Relaxed structures: Y2Sc3

Films of Y2Sc3 with (110) faces were cut to different thicknesses. Each has the bulk's composition, and bare surfaces. Indices refer to the conventional cell of the ordered crystal (I4/mmm). On the cubic axes of the simpler crystal in which Sc and Y aren't told apart, (110) is of the type {100}. The in-plane lattice was held at the bulk's, and all atoms relaxed.

The (110) surface of Y2Sc3 (I4/mmm), 4.8 Å film, relaxed in PBEsol:
10
Lattice="11.9108 -0.0003 0 -0.949 4.6594 0 0 0 15.3774" pbc="T T F"
Y 6.966 1.419 6.518
Y 3.996 3.24 6.518
Sc 2.158 0.44 6.712
Sc -0.475 2.33 6.659
Sc 8.804 4.219 6.712
Sc 0 0 8.719
Sc 9.278 1.89 8.665
Sc 1.684 2.769 8.665
Y 4.471 0.911 8.859
Y 6.491 3.748 8.859

The (110) surface of Y2Sc3 (I4/mmm), 7.1 Å film, relaxed in PBEsol:
15
Lattice="11.9108 -0.0003 0 -0.949 4.6594 0 0 0 17.7548" pbc="T T F"
Y 7.008 1.427 6.471
Y 3.954 3.232 6.471
Sc 2.108 0.429 6.794
Sc -0.475 2.33 6.798
Sc 8.854 4.23 6.794
Sc 0 0 8.877
Y 4.525 0.922 8.877
Sc 9.212 1.876 8.877
Sc 1.75 2.783 8.877
Y 6.437 3.737 8.877
Sc 2.108 0.429 10.961
Sc -0.475 2.33 10.957
Sc 8.854 4.23 10.961
Y 7.008 1.427 11.284
Y 3.954 3.232 11.284

The (110) surface of Y2Sc3 (I4/mmm), 9.5 Å film, relaxed in PBEsol:
20
Lattice="11.9108 -0.0003 0 -0.949 4.6594 0 0 0 20.1321" pbc="T T F"
Y 7.035 1.433 6.468
Y 3.927 3.226 6.468
Sc 2.061 0.42 6.792
Sc 8.901 4.239 6.792
Sc -0.475 2.33 6.86
Y 4.512 0.919 8.802
Y 6.449 3.74 8.802
Sc 0 0 8.949
Sc 9.227 1.879 8.884
Sc 1.735 2.78 8.884
Sc 2.209 0.45 11.248
Sc -0.475 2.33 11.183
Sc 8.753 4.209 11.248
Y 6.924 1.41 11.33
Y 4.038 3.249 11.33
Sc 0 0 13.273
Sc 9.375 1.91 13.341
Sc 1.587 2.75 13.341
Y 4.402 0.897 13.664
Y 6.56 3.763 13.664
